Relaxed structures: NbCo2

A uniaxial stress strained NbCo2 along [111]. Positive strain is tensile. The atoms and the rest of the lattice relaxed, so that the only stress is the imposed one.

NbCo2 (Fd-3m), -1.2% uniaxial strain along [111], relaxed in r2SCAN (VASP):
{"group": "R-3m", "cell": {"a": 4.732, "c": 11.415}, "sites": [["Co", "3b", 0, 0, 0.5], ["Co", "9e", 0, 0.5, 0], ["Nb", "6c", 0, 0, 0.1255]]}

NbCo2 (Fd-3m), -1.2% uniaxial strain along [111], relaxed in PBEsol (GPAW):
{"group": "R-3m", "cell": {"a": 4.718, "c": 11.382}, "sites": [["Co", "3b", 0, 0, 0.5], ["Co", "9e", 0, 0.5, 0], ["Nb", "6c", 0, 0, 0.1255]]}

NbCo2 (Fd-3m), -1.2% uniaxial strain along [111], relaxed in r2SCAN-L (VASP):
{"group": "R-3m", "cell": {"a": 4.75, "c": 11.458}, "sites": [["Co", "3b", 0, 0, 0.5], ["Co", "9e", 0, 0.5, 0], ["Nb", "6c", 0, 0, 0.1255]]}

NbCo2 (Fd-3m), -2.4% uniaxial strain along [111], relaxed in r2SCAN (VASP):
{"group": "R-3m", "cell": {"a": 4.747, "c": 11.276}, "sites": [["Co", "3b", 0, 0, 0.5], ["Co", "9e", 0, 0.5, 0], ["Nb", "6c", 0, 0, 0.1259]]}

NbCo2 (Fd-3m), -2.4% uniaxial strain along [111], relaxed in PBEsol (GPAW):
{"group": "R-3m", "cell": {"a": 4.734, "c": 11.243}, "sites": [["Co", "3b", 0, 0, 0.5], ["Co", "9e", 0, 0.5, 0], ["Nb", "6c", 0, 0, 0.1259]]}

NbCo2 (Fd-3m), -2.4% uniaxial strain along [111], relaxed in r2SCAN-L (VASP):
{"group": "R-3m", "cell": {"a": 4.765, "c": 11.319}, "sites": [["Co", "3b", 0, 0, 0.5], ["Co", "9e", 0, 0.5, 0], ["Nb", "6c", 0, 0, 0.1259]]}

NbCo2 (Fd-3m), -3.6% uniaxial strain along [111], relaxed in r2SCAN (VASP):
{"group": "R-3m", "cell": {"a": 4.764, "c": 11.137}, "sites": [["Co", "3b", 0, 0, 0.5], ["Co", "9e", 0, 0.5, 0], ["Nb", "6c", 0, 0, 0.1262]]}

NbCo2 (Fd-3m), -3.6% uniaxial strain along [111], relaxed in PBEsol (GPAW):
{"group": "R-3m", "cell": {"a": 4.75, "c": 11.105}, "sites": [["Co", "3b", 0, 0, 0.5], ["Co", "9e", 0, 0.5, 0], ["Nb", "6c", 0, 0, 0.1262]]}

NbCo2 (Fd-3m), -3.6% uniaxial strain along [111], relaxed in r2SCAN-L (VASP):
{"group": "R-3m", "cell": {"a": 4.782, "c": 11.18}, "sites": [["Co", "3b", 0, 0, 0.5], ["Co", "9e", 0, 0.5, 0], ["Nb", "6c", 0, 0, 0.1262]]}

NbCo2 (Fd-3m), -3.6% uniaxial strain along [111], other dimensions held, relaxed in r2SCAN (VASP):
{"group": "R-3m", "cell": {"a": 4.717, "c": 11.137}, "sites": [["Co", "3b", 0, 0, 0.5], ["Co", "9e", 0, 0.5, 0], ["Nb", "6c", 0, 0, 0.1259]]}

NbCo2 (Fd-3m), -3.6% uniaxial strain along [111], other dimensions held, relaxed in PBEsol (GPAW):
{"group": "R-3m", "cell": {"a": 4.703, "c": 11.105}, "sites": [["Co", "3b", 0, 0, 0.5], ["Co", "9e", 0, 0.5, 0], ["Nb", "6c", 0, 0, 0.1259]]}

NbCo2 (Fd-3m), -3.6% uniaxial strain along [111], other dimensions held, relaxed in r2SCAN-L (VASP):
{"group": "R-3m", "cell": {"a": 4.735, "c": 11.18}, "sites": [["Co", "3b", 0, 0, 0.5], ["Co", "9e", 0, 0.5, 0], ["Nb", "6c", 0, 0, 0.1259]]}
